HfVRe (Imma)

The starting structure is that of HfW2 (Fd-3m), with W replaced by equal parts of V and Re in one ordered arrangement.

Structure relaxed by PBEsol in the program GPAW. Relaxed separately: the machine-learned potential PET-MAD-S 1.6.

Computing times, on virtual CPUs of a shared server
Method | k-points | One run
PBEsol (GPAW) | 10×10×10 | 2.1 min on 8 CPUs
PET-MAD-S 1.6 | n/a | under 1 s on 1 CPU
One run is the wall time to compute the 6-atom cell from scratch, at fixed geometry with those k-points, plus any analysis of its bands, orbitals and charges, which differs between methods.

The density of states is a broadened average over interpolated bands, and can be 20% or more from the value at the Fermi level itself. The k-mesh alone can make changes of about 3% in the density of states, so its trend here is hardly resolved.

The crystal is orthorhombic (Imma). Its primitive cell in JSON:
{"lattice_angstrom": [[-2.5798, 3.648, -2.5946], [2.5798, 3.648, 2.5946], [2.5798, -3.648, -2.5946]], "species": ["V", "V", "Hf", "Hf", "Re", "Re"], "fractional": [[0.5, 0.5, 0.5], [0.5, 0.0, 0.0], [0.8756, 0.1256, 0.75], [0.1244, 0.8744, 0.25], [0.5, 0.5, 0.0], [0.0, 0.5, 0.5]]}

Method | Formation energy (eV/atom) | Volume per atom (Å³) | Bulk modulus (GPa) | Density of states at E_F (states/eV per atom)
PBEsol | −0.400 | 16.28 | n/a | 0.51
PET-MAD-S 1.6 | −0.413 | 16.53 | 178 | n/a

It has no band gap in PBEsol.

At 0 K, PET-MAD-S 1.6 finds no imaginary vibration in a supercell of 48 atoms.